Relaxed structures: KLaHf2O6

A uniaxial stress strained KLaHf2O6 along [001]. Positive strain is tensile. The atoms and the rest of the lattice relaxed, so that the only stress is the imposed one.

KLaHf2O6 (I-42m), -1.5% uniaxial strain along [001], relaxed in PBEsol:
{"group": "I-42m", "cell": {"a": 5.713, "c": 8.198}, "sites": [["Hf", "4d", 0, 0.5, 0.25], ["K", "2b", 0, 0, 0.5], ["La", "2a", 0, 0, 0], ["O", "4c", 0, 0.5, 0], ["O", "8i", 0.1921, 0.1921, 0.7723]]}

KLaHf2O6 (I-42m), +1.5% uniaxial strain along [001], relaxed in PBEsol:
{"group": "I-42m", "cell": {"a": 5.663, "c": 8.447}, "sites": [["Hf", "4d", 0, 0.5, 0.25], ["K", "2b", 0, 0, 0.5], ["La", "2a", 0, 0, 0], ["O", "4c", 0, 0.5, 0], ["O", "8i", 0.1896, 0.1896, 0.7745]]}

KLaHf2O6 (I-42m), +3% uniaxial strain along [001], relaxed in PBEsol:
{"group": "I-42m", "cell": {"a": 5.639, "c": 8.572}, "sites": [["Hf", "4d", 0, 0.5, 0.25], ["K", "2b", 0, 0, 0.5], ["La", "2a", 0, 0, 0], ["O", "4c", 0, 0.5, 0], ["O", "8i", 0.1885, 0.1885, 0.7758]]}

KLaHf2O6 (I-42m), +3% uniaxial strain along [001], other dimensions held, relaxed in PBEsol:
{"group": "I-42m", "cell": {"a": 5.688, "c": 8.572}, "sites": [["Hf", "4d", 0, 0.5, 0.25], ["K", "2b", 0, 0, 0.5], ["La", "2a", 0, 0, 0], ["O", "4c", 0, 0.5, 0], ["O", "8i", 0.1903, 0.1903, 0.776]]}
